Relaxed structures: BaAg2SnS2Se2

Biaxial strain was applied to BaAg2SnS2Se2 in the (001) plane. Positive strain is tensile. Indices refer to the conventional cell of the ordered crystal (C2). The atoms and the rest of the lattice relaxed, so that the only stress is the imposed one.

BaAg2SnS2Se2 (C2), relaxed in TM (VASP):
{"group": "C2", "cell": {"a": 10.685, "b": 7.29, "c": 6.971, "beta": 130.17}, "sites": [["Ag", "4c", 0.1791, 0.9973, 0.1644], ["Ba", "2a", 0, 0.4933, 0], ["S", "4c", 0.1732, 0.2, 0.8746], ["Se", "4c", 0.1727, 0.8023, 0.4656], ["Sn", "2b", 0, 0.015, 0.5]]}

BaAg2SnS2Se2 (C2), -2% biaxial strain in the (001) plane, relaxed in HSE06 (our DFT code):
{"group": "C2", "cell": {"a": 10.672, "b": 7.29, "c": 7.036, "beta": 128.96}, "sites": [["Ag", "4c", 0.1941, 0.9987, 0.1783], ["Ba", "2a", 0, 0.496, 0], ["S", "4c", 0.1658, 0.1948, 0.8657], ["Se", "4c", 0.1747, 0.8058, 0.4684], ["Sn", "2b", 0, 0.0129, 0.5]]}

BaAg2SnS2Se2 (C2), -2% biaxial strain in the (001) plane, relaxed in PBEsol (our DFT code):
{"group": "C2", "cell": {"a": 10.461, "b": 7.096, "c": 6.964, "beta": 128.88}, "sites": [["Ag", "4c", 0.1831, 0.9981, 0.167], ["Ba", "2a", 0, 0.4966, 0], ["S", "4c", 0.1704, 0.201, 0.8729], ["Se", "4c", 0.1796, 0.799, 0.471], ["Sn", "2b", 0, 0.0147, 0.5]]}

BaAg2SnS2Se2 (C2), -2% biaxial strain in the (001) plane, relaxed in r2SCAN (our DFT code):
{"group": "C2", "cell": {"a": 10.635, "b": 7.248, "c": 7.044, "beta": 129.02}, "sites": [["Ag", "4c", 0.1835, 0.9984, 0.1681], ["Ba", "2a", 0, 0.4962, 0], ["S", "4c", 0.1672, 0.1967, 0.8677], ["Se", "4c", 0.1752, 0.8037, 0.4682], ["Sn", "2b", 0, 0.0136, 0.5]]}

BaAg2SnS2Se2 (C2), -2% biaxial strain in the (001) plane, relaxed in TM (VASP):
{"group": "C2", "cell": {"a": 10.469, "b": 7.145, "c": 7.024, "beta": 129.36}, "sites": [["Ag", "4c", 0.1811, 0.9999, 0.1678], ["Ba", "2a", 0, 0.4968, 0], ["S", "4c", 0.1691, 0.201, 0.87], ["Se", "4c", 0.1773, 0.7974, 0.4705], ["Sn", "2b", 0, 0.0141, 0.5]]}

BaAg2SnS2Se2 (C2), -1% biaxial strain in the (001) plane, relaxed in HSE06 (our DFT code):
{"group": "C2", "cell": {"a": 10.781, "b": 7.365, "c": 7.017, "beta": 129.35}, "sites": [["Ag", "4c", 0.1912, 0.9976, 0.1752], ["Ba", "2a", 0, 0.4949, 0], ["S", "4c", 0.1673, 0.1938, 0.8676], ["Se", "4c", 0.173, 0.8085, 0.4663], ["Sn", "2b", 0, 0.0128, 0.5]]}

BaAg2SnS2Se2 (C2), -1% biaxial strain in the (001) plane, relaxed in PBEsol (our DFT code):
{"group": "C2", "cell": {"a": 10.568, "b": 7.169, "c": 6.939, "beta": 129.3}, "sites": [["Ag", "4c", 0.1821, 0.997, 0.1655], ["Ba", "2a", 0, 0.4949, 0], ["S", "4c", 0.1722, 0.2004, 0.875], ["Se", "4c", 0.1774, 0.8015, 0.4686], ["Sn", "2b", 0, 0.0146, 0.5]]}

BaAg2SnS2Se2 (C2), -1% biaxial strain in the (001) plane, relaxed in r2SCAN (our DFT code):
{"group": "C2", "cell": {"a": 10.743, "b": 7.322, "c": 7.023, "beta": 129.41}, "sites": [["Ag", "4c", 0.1823, 0.9976, 0.1666], ["Ba", "2a", 0, 0.4948, 0], ["S", "4c", 0.1688, 0.1958, 0.8695], ["Se", "4c", 0.1733, 0.8062, 0.466], ["Sn", "2b", 0, 0.0134, 0.5]]}

BaAg2SnS2Se2 (C2), -1% biaxial strain in the (001) plane, relaxed in TM (VASP):
{"group": "C2", "cell": {"a": 10.576, "b": 7.218, "c": 6.997, "beta": 129.78}, "sites": [["Ag", "4c", 0.1798, 0.9993, 0.1658], ["Ba", "2a", 0, 0.495, 0], ["S", "4c", 0.171, 0.2004, 0.8716], ["Se", "4c", 0.1752, 0.7998, 0.4678], ["Sn", "2b", 0, 0.0135, 0.5]]}

BaAg2SnS2Se2 (C2), +1% biaxial strain in the (001) plane, relaxed in HSE06 (our DFT code):
{"group": "C2", "cell": {"a": 10.864, "b": 7.514, "c": 6.986, "beta": 129.3}, "sites": [["Ag", "4c", 0.1884, 0.0032, 0.2038], ["Ba", "2a", 0, 0.5061, 0], ["S", "4c", 0.1707, 0.809, 0.4702], ["Se", "4c", 0.1695, 0.1871, 0.8765], ["Sn", "2b", 0, 0.9879, 0.5]]}

BaAg2SnS2Se2 (C2), +1% biaxial strain in the (001) plane, relaxed in PBEsol (our DFT code):
{"group": "C2", "cell": {"a": 10.717, "b": 7.314, "c": 6.896, "beta": 129.7}, "sites": [["Ag", "4c", 0.1801, 0.0046, 0.1975], ["Ba", "2a", 0, 0.5076, 0], ["S", "4c", 0.1756, 0.8014, 0.4721], ["Se", "4c", 0.1733, 0.1938, 0.8825], ["Sn", "2b", 0, 0.9854, 0.5]]}

BaAg2SnS2Se2 (C2), +1% biaxial strain in the (001) plane, relaxed in r2SCAN (our DFT code):
{"group": "C2", "cell": {"a": 10.851, "b": 7.47, "c": 6.989, "beta": 129.51}, "sites": [["Ag", "4c", 0.18, 0.0032, 0.1957], ["Ba", "2a", 0, 0.507, 0], ["S", "4c", 0.1719, 0.8066, 0.4706], ["Se", "4c", 0.1697, 0.1894, 0.8776], ["Sn", "2b", 0, 0.9872, 0.5]]}

BaAg2SnS2Se2 (C2), +1% biaxial strain in the (001) plane, relaxed in TM (VASP):
{"group": "C2", "cell": {"a": 10.704, "b": 7.364, "c": 6.949, "beta": 130.02}, "sites": [["Ag", "4c", 0.1779, 0.0013, 0.1931], ["Ba", "2a", 0, 0.5078, 0], ["S", "4c", 0.1745, 0.8014, 0.4743], ["Se", "4c", 0.1713, 0.1956, 0.88], ["Sn", "2b", 0, 0.9881, 0.5]]}

BaAg2SnS2Se2 (C2), +2% biaxial strain in the (001) plane, relaxed in HSE06 (our DFT code):
{"group": "C2", "cell": {"a": 10.796, "b": 7.588, "c": 6.977, "beta": 128.58}, "sites": [["Ag", "4c", 0.1862, 0.0034, 0.2013], ["Ba", "2a", 0, 0.5062, 0], ["S", "4c", 0.1724, 0.8108, 0.4714], ["Se", "4c", 0.1679, 0.1848, 0.875], ["Sn", "2b", 0, 0.9882, 0.5]]}

BaAg2SnS2Se2 (C2), +2% biaxial strain in the (001) plane, relaxed in PBEsol (our DFT code):
{"group": "C2", "cell": {"a": 10.64, "b": 7.386, "c": 6.878, "beta": 128.91}, "sites": [["Ag", "4c", 0.1792, 0.0049, 0.1966], ["Ba", "2a", 0, 0.5084, 0], ["S", "4c", 0.1772, 0.8026, 0.4732], ["Se", "4c", 0.1715, 0.1917, 0.8808], ["Sn", "2b", 0, 0.9857, 0.5]]}

BaAg2SnS2Se2 (C2), +2% biaxial strain in the (001) plane, relaxed in r2SCAN (our DFT code):
{"group": "C2", "cell": {"a": 10.78, "b": 7.544, "c": 6.976, "beta": 128.76}, "sites": [["Ag", "4c", 0.1789, 0.003, 0.1941], ["Ba", "2a", 0, 0.5074, 0], ["S", "4c", 0.1734, 0.8083, 0.4718], ["Se", "4c", 0.1682, 0.1874, 0.8762], ["Sn", "2b", 0, 0.9878, 0.5]]}

BaAg2SnS2Se2 (C2), +2% biaxial strain in the (001) plane, relaxed in TM (VASP):
{"group": "C2", "cell": {"a": 10.619, "b": 7.437, "c": 6.925, "beta": 129.19}, "sites": [["Ag", "4c", 0.1768, 0.0034, 0.1928], ["Ba", "2a", 0, 0.509, 0], ["S", "4c", 0.1768, 0.8021, 0.4754], ["Se", "4c", 0.1687, 0.1932, 0.8769], ["Sn", "2b", 0, 0.9862, 0.5]]}

BaAg2SnS2Se2 (C2), +2% biaxial strain in the (001) plane, other dimensions held, relaxed in HSE06 (our DFT code):
{"group": "C2", "cell": {"a": 10.942, "b": 7.588, "c": 7.057, "beta": 129.28}, "sites": [["Ag", "4c", 0.1851, 0.0029, 0.2006], ["Ba", "2a", 0, 0.5054, 0], ["S", "4c", 0.171, 0.8131, 0.4708], ["Se", "4c", 0.1692, 0.1833, 0.8772], ["Sn", "2b", 0, 0.9886, 0.5]]}

BaAg2SnS2Se2 (C2), +2% biaxial strain in the (001) plane, other dimensions held, relaxed in PBEsol (our DFT code):
{"group": "C2", "cell": {"a": 10.804, "b": 7.386, "c": 6.973, "beta": 129.74}, "sites": [["Ag", "4c", 0.1782, 0.0043, 0.1962], ["Ba", "2a", 0, 0.5077, 0], ["S", "4c", 0.1755, 0.8054, 0.4721], ["Se", "4c", 0.1727, 0.1896, 0.8838], ["Sn", "2b", 0, 0.9863, 0.5]]}

BaAg2SnS2Se2 (C2), +2% biaxial strain in the (001) plane, other dimensions held, relaxed in r2SCAN (our DFT code):
{"group": "C2", "cell": {"a": 10.932, "b": 7.544, "c": 7.062, "beta": 129.51}, "sites": [["Ag", "4c", 0.1779, 0.0026, 0.1936], ["Ba", "2a", 0, 0.5066, 0], ["S", "4c", 0.1719, 0.8106, 0.4708], ["Se", "4c", 0.1694, 0.1857, 0.8784], ["Sn", "2b", 0, 0.988, 0.5]]}

BaAg2SnS2Se2 (C2), +2% biaxial strain in the (001) plane, other dimensions held, relaxed in TM (VASP):
{"group": "C2", "cell": {"a": 10.793, "b": 7.437, "c": 7.029, "beta": 130.08}, "sites": [["Ag", "4c", 0.1767, 0.0025, 0.1927], ["Ba", "2a", 0, 0.5078, 0], ["S", "4c", 0.1746, 0.8049, 0.4736], ["Se", "4c", 0.1704, 0.1915, 0.8799], ["Sn", "2b", 0, 0.9871, 0.5]]}
